Relaxed structures: Cu2CdGeTe4

Hydrostatic pressure was applied to Cu2CdGeTe4. The atoms and the lattice relaxed at each pressure.

Cu2CdGeTe4 (I-42m), at 0.5 GPa, relaxed in r2SCAN (our DFT code):
{"group": "I-42m", "cell": {"a": 6.163, "c": 11.956}, "sites": [["Cd", "2a", 0, 0, 0], ["Cu", "4d", 0, 0.5, 0.25], ["Ge", "2b", 0, 0, 0.5], ["Te", "8i", 0.2358, 0.2358, 0.6376]]}

Cu2CdGeTe4 (I-42m), at 0.5 GPa, relaxed in PBEsol (our DFT code):
{"group": "I-42m", "cell": {"a": 6.11, "c": 11.866}, "sites": [["Cd", "2a", 0, 0, 0], ["Cu", "4d", 0, 0.5, 0.25], ["Ge", "2b", 0, 0, 0.5], ["Te", "8i", 0.2378, 0.2378, 0.6389]]}

Cu2CdGeTe4 (I-42m), at 0.5 GPa, relaxed in r2SCAN+rVV10 (our DFT code):
{"group": "I-42m", "cell": {"a": 6.132, "c": 11.882}, "sites": [["Cd", "2a", 0, 0, 0], ["Cu", "4d", 0, 0.5, 0.25], ["Ge", "2b", 0, 0, 0.5], ["Te", "8i", 0.236, 0.236, 0.6378]]}

Cu2CdGeTe4 (I-42m), at 0.5 GPa, relaxed in HSE06 (our DFT code):
{"group": "I-42m", "cell": {"a": 6.182, "c": 11.983}, "sites": [["Cd", "2a", 0, 0, 0], ["Cu", "4d", 0, 0.5, 0.25], ["Ge", "2b", 0, 0, 0.5], ["Te", "8i", 0.2341, 0.2341, 0.6355]]}

Cu2CdGeTe4 (I-42m), at 1 GPa, relaxed in r2SCAN (our DFT code):
{"group": "I-42m", "cell": {"a": 6.145, "c": 11.917}, "sites": [["Cd", "2a", 0, 0, 0], ["Cu", "4d", 0, 0.5, 0.25], ["Ge", "2b", 0, 0, 0.5], ["Te", "8i", 0.2358, 0.2358, 0.6377]]}

Cu2CdGeTe4 (I-42m), at 1 GPa, relaxed in PBEsol (our DFT code):
{"group": "I-42m", "cell": {"a": 6.093, "c": 11.828}, "sites": [["Cd", "2a", 0, 0, 0], ["Cu", "4d", 0, 0.5, 0.25], ["Ge", "2b", 0, 0, 0.5], ["Te", "8i", 0.2378, 0.2378, 0.639]]}

Cu2CdGeTe4 (I-42m), at 1 GPa, relaxed in r2SCAN+rVV10 (our DFT code):
{"group": "I-42m", "cell": {"a": 6.115, "c": 11.845}, "sites": [["Cd", "2a", 0, 0, 0], ["Cu", "4d", 0, 0.5, 0.25], ["Ge", "2b", 0, 0, 0.5], ["Te", "8i", 0.2361, 0.2361, 0.6379]]}

Cu2CdGeTe4 (I-42m), at 1 GPa, relaxed in HSE06 (our DFT code):
{"group": "I-42m", "cell": {"a": 6.163, "c": 11.941}, "sites": [["Cd", "2a", 0, 0, 0], ["Cu", "4d", 0, 0.5, 0.25], ["Ge", "2b", 0, 0, 0.5], ["Te", "8i", 0.2343, 0.2343, 0.6357]]}

Cu2CdGeTe4 (I-42m), at 1.5 GPa, relaxed in r2SCAN (our DFT code):
{"group": "I-42m", "cell": {"a": 6.128, "c": 11.879}, "sites": [["Cd", "2a", 0, 0, 0], ["Cu", "4d", 0, 0.5, 0.25], ["Ge", "2b", 0, 0, 0.5], ["Te", "8i", 0.2359, 0.2359, 0.6377]]}

Cu2CdGeTe4 (I-42m), at 1.5 GPa, relaxed in PBEsol (our DFT code):
{"group": "I-42m", "cell": {"a": 6.077, "c": 11.791}, "sites": [["Cd", "2a", 0, 0, 0], ["Cu", "4d", 0, 0.5, 0.25], ["Ge", "2b", 0, 0, 0.5], ["Te", "8i", 0.2379, 0.2379, 0.639]]}

Cu2CdGeTe4 (I-42m), at 1.5 GPa, relaxed in r2SCAN+rVV10 (our DFT code):
{"group": "I-42m", "cell": {"a": 6.099, "c": 11.809}, "sites": [["Cd", "2a", 0, 0, 0], ["Cu", "4d", 0, 0.5, 0.25], ["Ge", "2b", 0, 0, 0.5], ["Te", "8i", 0.2362, 0.2362, 0.6379]]}

Cu2CdGeTe4 (I-42m), at 1.5 GPa, relaxed in HSE06 (our DFT code):
{"group": "I-42m", "cell": {"a": 6.145, "c": 11.9}, "sites": [["Cd", "2a", 0, 0, 0], ["Cu", "4d", 0, 0.5, 0.25], ["Ge", "2b", 0, 0, 0.5], ["Te", "8i", 0.2344, 0.2344, 0.6358]]}

Cu2CdGeTe4 (I-42m), at 2 GPa, relaxed in r2SCAN (our DFT code):
{"group": "I-42m", "cell": {"a": 6.112, "c": 11.843}, "sites": [["Cd", "2a", 0, 0, 0], ["Cu", "4d", 0, 0.5, 0.25], ["Ge", "2b", 0, 0, 0.5], ["Te", "8i", 0.236, 0.236, 0.6378]]}

Cu2CdGeTe4 (I-42m), at 2 GPa, relaxed in PBEsol (our DFT code):
{"group": "I-42m", "cell": {"a": 6.062, "c": 11.756}, "sites": [["Cd", "2a", 0, 0, 0], ["Cu", "4d", 0, 0.5, 0.25], ["Ge", "2b", 0, 0, 0.5], ["Te", "8i", 0.2379, 0.2379, 0.639]]}

Cu2CdGeTe4 (I-42m), at 2 GPa, relaxed in vdW-DF3-opt2 (Quantum ESPRESSO):
{"group": "I-42m", "cell": {"a": 6.127, "c": 11.861}, "sites": [["Cd", "2a", 0, 0, 0], ["Cu", "4d", 0, 0.5, 0.25], ["Ge", "2b", 0, 0, 0.5], ["Te", "8i", 0.2376, 0.2376, 0.6386]]}

Cu2CdGeTe4 (I-42m), at 2 GPa, relaxed in LDA (VASP):
{"group": "I-42m", "cell": {"a": 6.011, "c": 11.702}, "sites": [["Cd", "2a", 0, 0, 0], ["Cu", "4d", 0, 0.5, 0.25], ["Ge", "2b", 0, 0, 0.5], ["Te", "8i", 0.2389, 0.2389, 0.6393]]}

Cu2CdGeTe4 (I-42m), at 2 GPa, relaxed in r2SCAN+rVV10 (our DFT code):
{"group": "I-42m", "cell": {"a": 6.084, "c": 11.775}, "sites": [["Cd", "2a", 0, 0, 0], ["Cu", "4d", 0, 0.5, 0.25], ["Ge", "2b", 0, 0, 0.5], ["Te", "8i", 0.2363, 0.2363, 0.638]]}

Cu2CdGeTe4 (I-42m), at 2 GPa, relaxed in HSE06 (our DFT code):
{"group": "I-42m", "cell": {"a": 6.129, "c": 11.862}, "sites": [["Cd", "2a", 0, 0, 0], ["Cu", "4d", 0, 0.5, 0.25], ["Ge", "2b", 0, 0, 0.5], ["Te", "8i", 0.2346, 0.2346, 0.6359]]}
